Relaxed structures: Ru2ZnAl3

In Ru2ZnAl3, one Zn atom in 4 was replaced by Li, Mg or Ag. All runs used one cell of 24 atoms, in which the atoms and the lattice relaxed.

Ru2ZnAl3 (P4/mmm), relaxed in r2SCAN+SOC:
{"group": "P4/mmm", "cell": {"a": 3.107, "c": 8.499}, "sites": [["Al", "1d", 0.5, 0.5, 0.5], ["Al", "2h", 0.5, 0.5, 0.1801], ["Ru", "2g", 0, 0, 0.3236], ["Zn", "1a", 0, 0, 0]]}

Ru2ZnAl3 (P4/mmm), relaxed in HSE06:
{"group": "P4/mmm", "cell": {"a": 3.102, "c": 8.532}, "sites": [["Al", "1d", 0.5, 0.5, 0.5], ["Al", "2h", 0.5, 0.5, 0.1841], ["Ru", "2g", 0, 0, 0.324], ["Zn", "1a", 0, 0, 0]]}

Li substituting for Zn in Ru2ZnAl3 (P4/mmm), 1 in 4, relaxed in r2SCAN:
{"group": "I4/mmm", "cell": {"a": 6.186, "c": 17.139}, "sites": [["Al", "8f", 0.25, 0.25, 0.25], ["Al", "16m", 0.2472, 0.2472, 0.0905], ["Li", "2a", 0, 0, 0], ["Ru", "4e", 0, 0, 0.165], ["Ru", "4e", 0, 0, 0.34], ["Ru", "8g", 0, 0.5, 0.1622], ["Zn", "2b", 0, 0, 0.5], ["Zn", "4c", 0, 0.5, 0]]}

Li substituting for Zn in Ru2ZnAl3 (P4/mmm), 1 in 4, relaxed in PBEsol:
{"group": "I4/mmm", "cell": {"a": 6.174, "c": 17.089}, "sites": [["Al", "8f", 0.25, 0.25, 0.25], ["Al", "16m", 0.247, 0.247, 0.0901], ["Li", "2a", 0, 0, 0], ["Ru", "4e", 0, 0, 0.1653], ["Ru", "4e", 0, 0, 0.3399], ["Ru", "8g", 0, 0.5, 0.1625], ["Zn", "2b", 0, 0, 0.5], ["Zn", "4c", 0, 0.5, 0]]}

Li substituting for Zn in Ru2ZnAl3 (P4/mmm), 1 in 4, relaxed in r2SCAN+SOC:
{"group": "I4/mmm", "cell": {"a": 6.185, "c": 17.144}, "sites": [["Al", "8f", 0.25, 0.25, 0.25], ["Al", "16m", 0.2471, 0.2471, 0.0905], ["Li", "2a", 0, 0, 0], ["Ru", "4e", 0, 0, 0.1651], ["Ru", "4e", 0, 0, 0.34], ["Ru", "8g", 0, 0.5, 0.1623], ["Zn", "2b", 0, 0, 0.5], ["Zn", "4c", 0, 0.5, 0]]}

Li substituting for Zn in Ru2ZnAl3 (P4/mmm), 1 in 4, relaxed in HSE06:
{"group": "I4/mmm", "cell": {"a": 6.174, "c": 17.203}, "sites": [["Al", "8f", 0.25, 0.25, 0.25], ["Al", "16m", 0.2462, 0.2462, 0.0925], ["Li", "2a", 0, 0, 0], ["Ru", "4e", 0, 0, 0.1658], ["Ru", "4e", 0, 0, 0.3404], ["Ru", "8g", 0, 0.5, 0.1623], ["Zn", "2b", 0, 0, 0.5], ["Zn", "4c", 0, 0.5, 0]]}

Mg substituting for Zn in Ru2ZnAl3 (P4/mmm), 1 in 4, relaxed in r2SCAN:
{"group": "I4/mmm", "cell": {"a": 6.21, "c": 17.265}, "sites": [["Al", "8f", 0.25, 0.25, 0.25], ["Al", "16m", 0.2469, 0.2469, 0.4077], ["Mg", "2a", 0, 0, 0], ["Ru", "4e", 0, 0, 0.1627], ["Ru", "4e", 0, 0, 0.337], ["Ru", "8g", 0, 0.5, 0.1631], ["Zn", "2b", 0, 0, 0.5], ["Zn", "4c", 0, 0.5, 0]]}

Mg substituting for Zn in Ru2ZnAl3 (P4/mmm), 1 in 4, relaxed in PBEsol:
{"group": "I4/mmm", "cell": {"a": 6.204, "c": 17.202}, "sites": [["Al", "8f", 0.25, 0.25, 0.25], ["Al", "16m", 0.2468, 0.2468, 0.4081], ["Mg", "2a", 0, 0, 0], ["Ru", "4e", 0, 0, 0.1627], ["Ru", "4e", 0, 0, 0.3368], ["Ru", "8g", 0, 0.5, 0.1632], ["Zn", "2b", 0, 0, 0.5], ["Zn", "4c", 0, 0.5, 0]]}

Mg substituting for Zn in Ru2ZnAl3 (P4/mmm), 1 in 4, relaxed in r2SCAN+SOC:
{"group": "I4/mmm", "cell": {"a": 6.21, "c": 17.267}, "sites": [["Al", "8f", 0.25, 0.25, 0.25], ["Al", "16m", 0.2469, 0.2469, 0.4077], ["Mg", "2a", 0, 0, 0], ["Ru", "4e", 0, 0, 0.1627], ["Ru", "4e", 0, 0, 0.3369], ["Ru", "8g", 0, 0.5, 0.1631], ["Zn", "2b", 0, 0, 0.5], ["Zn", "4c", 0, 0.5, 0]]}

Mg substituting for Zn in Ru2ZnAl3 (P4/mmm), 1 in 4, relaxed in HSE06:
{"group": "I4/mmm", "cell": {"a": 6.206, "c": 17.281}, "sites": [["Al", "8f", 0.25, 0.25, 0.25], ["Al", "16m", 0.2479, 0.2479, 0.406], ["Mg", "2a", 0, 0, 0], ["Ru", "4e", 0, 0, 0.1631], ["Ru", "4e", 0, 0, 0.3374], ["Ru", "8g", 0, 0.5, 0.163], ["Zn", "2b", 0, 0, 0.5], ["Zn", "4c", 0, 0.5, 0]]}

Ag substituting for Zn in Ru2ZnAl3 (P4/mmm), 1 in 4, relaxed in r2SCAN:
{"group": "I4/mmm", "cell": {"a": 6.188, "c": 17.286}, "sites": [["Ag", "2a", 0, 0, 0], ["Al", "8f", 0.25, 0.25, 0.25], ["Al", "16m", 0.2495, 0.2495, 0.0922], ["Ru", "4e", 0, 0, 0.1657], ["Ru", "4e", 0, 0, 0.3385], ["Ru", "8g", 0, 0.5, 0.1628], ["Zn", "2b", 0, 0, 0.5], ["Zn", "4c", 0, 0.5, 0]]}

Ag substituting for Zn in Ru2ZnAl3 (P4/mmm), 1 in 4, relaxed in PBEsol:
{"group": "I4/mmm", "cell": {"a": 6.184, "c": 17.197}, "sites": [["Ag", "2a", 0, 0, 0], ["Al", "8f", 0.25, 0.25, 0.25], ["Al", "16m", 0.2494, 0.2494, 0.0918], ["Ru", "4e", 0, 0, 0.1658], ["Ru", "4e", 0, 0, 0.3386], ["Ru", "8g", 0, 0.5, 0.1628], ["Zn", "2b", 0, 0, 0.5], ["Zn", "4c", 0, 0.5, 0]]}

Ag substituting for Zn in Ru2ZnAl3 (P4/mmm), 1 in 4, relaxed in r2SCAN+SOC:
{"group": "I4/mmm", "cell": {"a": 6.188, "c": 17.285}, "sites": [["Ag", "2a", 0, 0, 0], ["Al", "8f", 0.25, 0.25, 0.25], ["Al", "16m", 0.2495, 0.2495, 0.0922], ["Ru", "4e", 0, 0, 0.1657], ["Ru", "4e", 0, 0, 0.3385], ["Ru", "8g", 0, 0.5, 0.1628], ["Zn", "2b", 0, 0, 0.5], ["Zn", "4c", 0, 0.5, 0]]}

Ag substituting for Zn in Ru2ZnAl3 (P4/mmm), 1 in 4, relaxed in HSE06:
{"group": "I4/mmm", "cell": {"a": 6.174, "c": 17.359}, "sites": [["Ag", "2a", 0, 0, 0], ["Al", "8f", 0.25, 0.25, 0.25], ["Al", "16m", 0.2489, 0.2489, 0.0941], ["Ru", "4e", 0, 0, 0.166], ["Ru", "4e", 0, 0, 0.3385], ["Ru", "8g", 0, 0.5, 0.1631], ["Zn", "2b", 0, 0, 0.5], ["Zn", "4c", 0, 0.5, 0]]}
